Relaxed structures: H4NBr

Sheets with different numbers of (001) layers were taken from layered H4NBr, stacked as in the bulk. Each sheet stands free in vacuum, and its atoms and in-plane lattice relaxed.

H4NBr (P4/nmm), relaxed in rev-vdW-DF2 (Quantum ESPRESSO):
{"group": "P4/nmm", "origin": 2, "cell": {"a": 5.71, "c": 4.087}, "sites": [["Br", "2c", 0.25, 0.25, 0.5416], ["H", "8i", 0.0992, 0.75, 0.1481], ["N", "2a", 0.25, 0.75, 0]]}

A sheet of H4NBr (P4/nmm), 1 layer, relaxed in HSE06+D3 (VASP):
12
Lattice="5.9569 0 0 0 5.9569 0 0 0 16.7756" pbc="T T F"
Br 0 2.978 6.892
H 0 0.854 7.803
H 2.125 2.978 7.803
H 3.832 2.978 7.803
H 0 5.103 7.803
N 0 0 8.388
N 2.978 2.978 8.388
H 0.854 0 8.973
H 5.103 0 8.973
H 2.978 2.125 8.973
H 2.978 3.832 8.973
Br 2.978 0 9.884

A sheet of H4NBr (P4/nmm), 1 layer, relaxed in rev-vdW-DF2 (Quantum ESPRESSO):
12
Lattice="5.9763 0 0 0 5.9763 0 0 0 16.7756" pbc="T T F"
Br 0 2.988 6.87
H 0 0.87 7.792
H 2.118 2.988 7.792
H 3.859 2.988 7.792
H 0 5.106 7.792
N 0 0 8.388
N 2.988 2.988 8.388
H 0.87 0 8.983
H 5.106 0 8.983
H 2.988 2.118 8.983
H 2.988 3.859 8.983
Br 2.988 0 9.906

A sheet of H4NBr (P4/nmm), 1 layer, relaxed in r2SCAN+D3(BJ) (VASP):
12
Lattice="5.9504 0 0 0 5.9504 0 0 0 16.7756" pbc="T T F"
Br 0 2.975 6.892
H 0 0.856 7.802
H 2.12 2.975 7.802
H 3.831 2.975 7.802
H 0 5.095 7.802
N 0 0 8.388
N 2.975 2.975 8.388
H 0.856 0 8.974
H 5.095 0 8.974
H 2.975 2.12 8.974
H 2.975 3.831 8.974
Br 2.975 0 9.883

A sheet of H4NBr (P4/nmm), 1 layer, relaxed in LDA (SIESTA):
12
Lattice="5.6412 0 0 0 5.6412 0 0 0 16.7756" pbc="T T F"
Br 0 2.821 6.772
H 0 0.887 7.781
H 1.934 2.821 7.781
H 3.707 2.821 7.781
H 0 4.754 7.781
N 0 0 8.388
N 2.821 2.821 8.388
H 0.887 0 8.995
H 4.754 0 8.995
H 2.821 1.934 8.995
H 2.821 3.707 8.995
Br 2.821 0 10.004

A sheet of H4NBr (P4/nmm), 2 layers, relaxed in HSE06+D3 (VASP):
24
Lattice="5.776 0 0 0 5.776 0 0 0 20.8372" pbc="T T F"
Br 0 2.888 6.637
H 0 0.855 7.717
H 2.033 2.888 7.717
H 3.743 2.888 7.717
H 0 4.921 7.717
N 0 0 8.304
N 2.888 2.888 8.304
H 0.842 0 8.901
H 4.934 0 8.901
H 2.888 2.046 8.901
H 2.888 3.73 8.901
Br 2.888 0 10.036
Br 0 2.888 10.801
H 0 0.842 11.936
H 2.046 2.888 11.936
H 3.73 2.888 11.936
H 0 4.934 11.936
N 0 0 12.533
N 2.888 2.888 12.533
H 0.855 0 13.12
H 4.921 0 13.12
H 2.888 2.033 13.12
H 2.888 3.743 13.12
Br 2.888 0 14.2

A sheet of H4NBr (P4/nmm), 2 layers, relaxed in rev-vdW-DF2 (Quantum ESPRESSO):
24
Lattice="5.7845 0 0 0 5.7845 0 0 0 20.8372" pbc="T T F"
Br 0 2.892 6.628
H 0 0.872 7.719
H 2.02 2.892 7.719
H 3.765 2.892 7.719
H 0 4.912 7.719
N 0 0 8.317
N 2.892 2.892 8.317
H 0.858 0 8.925
H 4.927 0 8.925
H 2.892 2.034 8.925
H 2.892 3.75 8.925
Br 2.892 0 10.079
Br 0 2.892 10.758
H 0 0.858 11.912
H 2.034 2.892 11.912
H 3.75 2.892 11.912
H 0 4.927 11.912
N 0 0 12.521
N 2.892 2.892 12.521
H 0.872 0 13.119
H 4.912 0 13.119
H 2.892 2.02 13.119
H 2.892 3.765 13.119
Br 2.892 0 14.209

A sheet of H4NBr (P4/nmm), 2 layers, relaxed in r2SCAN+D3(BJ) (VASP):
24
Lattice="5.7073 0 0 0 5.7073 0 0 0 20.8372" pbc="T T F"
Br 0 2.854 6.635
H 0 0.858 7.761
H 1.996 2.854 7.761
H 3.711 2.854 7.761
H 0 4.85 7.761
N 0 0 8.35
N 2.854 2.854 8.35
H 0.84 0 8.952
H 4.867 0 8.952
H 2.854 2.013 8.952
H 2.854 3.694 8.952
Br 2.854 0 10.153
Br 0 2.854 10.685
H 0 0.84 11.885
H 2.013 2.854 11.885
H 3.694 2.854 11.885
H 0 4.867 11.885
N 0 0 12.487
N 2.854 2.854 12.487
H 0.858 0 13.076
H 4.85 0 13.076
H 2.854 1.996 13.076
H 2.854 3.711 13.076
Br 2.854 0 14.202

A sheet of H4NBr (P4/nmm), 2 layers, relaxed in LDA (SIESTA):
24
Lattice="5.5242 0 0 0 5.5242 0 0 0 20.8372" pbc="T T F"
Br 0 2.762 6.709
H 0 0.891 7.819
H 1.871 2.762 7.819
H 3.653 2.762 7.819
H 0 4.633 7.819
N 0 0 8.425
N 2.762 2.762 8.425
H 0.867 0 9.05
H 4.657 0 9.05
H 2.762 1.895 9.05
H 2.762 3.629 9.05
Br 2.762 0 10.226
Br 0 2.762 10.611
H 0 0.867 11.788
H 1.895 2.762 11.788
H 3.629 2.762 11.788
H 0 4.657 11.788
N 0 0 12.412
N 2.762 2.762 12.412
H 0.891 0 13.018
H 4.633 0 13.018
H 2.762 1.871 13.018
H 2.762 3.653 13.018
Br 2.762 0 14.128
